Relaxed structures: RbTiBr3

In RbTiBr3, every Ti atom was replaced by Zr or Hf. Each began in the structure of RbTiBr3, and the atoms and the lattice relaxed within its symmetry.

RbTiBr3 (P63/mmc), spin-polarized, unstable to distortion according to a learned potential, relaxed in PBEsol (ABINIT):
{"group": "P6_3/mmc", "cell": {"a": 7.576, "c": 5.783}, "sites": [["Br", "6h", 0.1676, 0.3351, 0.25], ["Rb", "2d", "1/3", "2/3", 0.75], ["Ti", "2a", 0, 0, 0]]}

RbTiBr3 (P63/mmc), spin-polarized, unstable to distortion according to a learned potential, relaxed in r2SCAN (GPAW) (doubtful):
{"group": "P6_3/mmc", "cell": {"a": 7.549, "c": 6.268}, "sites": [["Br", "6h", 0.1662, 0.3325, 0.25], ["Rb", "2d", "1/3", "2/3", 0.75], ["Ti", "2a", 0, 0, 0]]}

RbTiBr3 (P63/mmc), spin-polarized, unstable to distortion according to a learned potential, relaxed in LDA (SIESTA):
{"group": "P6_3/mmc", "cell": {"a": 7.355, "c": 5.74}, "sites": [["Br", "6h", 0.1709, 0.3419, 0.25], ["Rb", "2d", "1/3", "2/3", 0.75], ["Ti", "2a", 0, 0, 0]]}

RbZrBr3 (P63/mmc), relaxed in PBEsol (ABINIT) (doubtful: the cells may be in different spin or electronic states, so their differences needn't come from the stated change):
{"group": "P6_3/mmc", "cell": {"a": 7.835, "c": 5.74}, "sites": [["Br", "6h", 0.1741, 0.3481, 0.25], ["Rb", "2d", "1/3", "2/3", 0.75], ["Zr", "2a", 0, 0, 0]]}

RbZrBr3 (P63/mmc), relaxed in r2SCAN (GPAW) (doubtful: the cells may be in different spin or electronic states, so their differences needn't come from the stated change):
{"group": "P6_3/mmc", "cell": {"a": 7.976, "c": 5.766}, "sites": [["Br", "6h", 0.1738, 0.3475, 0.25], ["Rb", "2d", "1/3", "2/3", 0.75], ["Zr", "2a", 0, 0, 0]]}

RbZrBr3 (P63/mmc), relaxed in LDA (SIESTA) (doubtful: the cells may be in different spin or electronic states, so their differences needn't come from the stated change):
{"group": "P6_3/mmc", "cell": {"a": 7.601, "c": 5.713}, "sites": [["Br", "6h", 0.1777, 0.3555, 0.25], ["Rb", "2d", "1/3", "2/3", 0.75], ["Zr", "2a", 0, 0, 0]]}

RbHfBr3 (P63/mmc), relaxed in r2SCAN (GPAW) (doubtful: the cells may be in different spin or electronic states, so their differences needn't come from the stated change):
{"group": "P6_3/mmc", "cell": {"a": 7.994, "c": 5.67}, "sites": [["Br", "6h", 0.1727, 0.3453, 0.25], ["Hf", "2a", 0, 0, 0], ["Rb", "2d", "1/3", "2/3", 0.75]]}

RbHfBr3 (P63/mmc), relaxed in LDA (SIESTA) (doubtful: the cells may be in different spin or electronic states, so their differences needn't come from the stated change):
{"group": "P6_3/mmc", "cell": {"a": 7.605, "c": 5.591}, "sites": [["Br", "6h", 0.1766, 0.3532, 0.25], ["Hf", "2a", 0, 0, 0], ["Rb", "2d", "1/3", "2/3", 0.75]]}

RbZrBr3 (P63/mmc), held on the lattice of RbTiBr3, relaxed in PBEsol (ABINIT):
{"group": "P6_3/mmc", "cell": {"a": 7.576, "c": 5.784}, "sites": [["Br", "6h", 0.1776, 0.3552, 0.25], ["Rb", "2d", "1/3", "2/3", 0.75], ["Zr", "2a", 0, 0, 0]]}

RbZrBr3 (P63/mmc), held on the lattice of RbTiBr3, relaxed in r2SCAN (GPAW) (doubtful: it relaxed to a cell whose proportions differ from the given one's by over 8%):
{"group": "P6_3/mmc", "cell": {"a": 7.541, "c": 6.286}, "sites": [["Br", "6h", 0.1756, 0.3513, 0.25], ["Rb", "2d", "1/3", "2/3", 0.75], ["Zr", "2a", 0, 0, 0]]}

RbZrBr3 (P63/mmc), held on the lattice of RbTiBr3, relaxed in LDA (SIESTA):
{"group": "P6_3/mmc", "cell": {"a": 7.356, "c": 5.739}, "sites": [["Br", "6h", 0.1808, 0.3615, 0.25], ["Rb", "2d", "1/3", "2/3", 0.75], ["Zr", "2a", 0, 0, 0]]}
